Relaxed structures: TaNb3C4

In TaNb3C4, every Nb atom was replaced by V, Mo or Ru. Each began in the structure of TaNb3C4, and the atoms and the lattice relaxed within its symmetry.

TaMo3C4 (Cmmm), held on the lattice of TaNb3C4, relaxed in PBE (VASP):
{"group": "Cmmm", "cell": {"a": 6.336, "b": 8.966, "c": 3.17}, "sites": [["C", "4h", 0.2499, 0.5, 0.5], ["C", "4i", 0, 0.2506, 0], ["Mo", "2b", 0, 0.5, 0], ["Mo", "4f", 0.25, 0.25, 0.5], ["Ta", "2a", 0, 0, 0]]}
